Crystal record: Na3TiCo2O6 (C2/m)

Na3TiCo2O6 was built from NaCoO2 (R-3m) by replacing 33.3% of the Co by Ti in an ordered pattern.

Method
We optimised the atoms and lattice with plane-wave r2SCAN in VASP, keeping the symmetry. For comparison we relaxed it with PBEsol (Quantum ESPRESSO) and the machine-learned potential SevenNet-0.

Computing times, on virtual CPUs of a shared Intel Xeon server
Method | k-points | One run
r2SCAN (VASP) | 8×8×6 | not given
r2SCAN (GPAW) | 8×8×6 | 23 min on 8 CPUs
PBEsol (Quantum ESPRESSO) | 8×8×6 | not given
SevenNet-0 | n/a | under 1 s on 1 CPU
One run is the wall time to compute the 12-atom cell from scratch, at fixed geometry with those k-points, plus any analysis of its bands, orbitals and charges, which differs between methods.

A machine-learned potential finds that this structure, once disturbed, distorts and gains at least 24 meV per atom. Bulk Na3TiCo2O6 was computed with parallel spins. At its relaxed geometry under PBEsol, one antiparallel start ends about 30 meV per magnetic atom higher, and no other order was tried. That test may not hold for r2SCAN, which finds much larger moments.

Structure
The crystal is monoclinic, C2/m (No. 12), with a = 5.238 Å, b = 8.899 Å, c = 5.602 Å, β = 108.0°. Its sites are O 8j (0.273, 0.340, 0.298), 4i (0.251, 0, 0.292); Na 4g (0, 0.172, 0), 2b (0, 1/2, 0); Ti 2c (0, 0, 1/2); Co 4h (0, 0.341, 1/2).

Stability
At 0 K, SevenNet-0 finds it unstable, with imaginary vibration at the zone centre (down to 289i cm⁻¹).

Properties
Property | Method and value
Band gap (eV) | r2SCAN gives 0.38, PBEsol gives 0.00
Formation energy (eV/atom) | r2SCAN gives −2.051
Spin moment per atom (μB) | r2SCAN gives 0.58, PBEsol gives 0.08
Volume per atom (Å³) | r2SCAN gives 10.35, SevenNet-0 gives 10.80
Bulk modulus (GPa) | SevenNet-0 gives 88

In r2SCAN the valence edge is mainly Co d; the conduction edge is mainly Co d.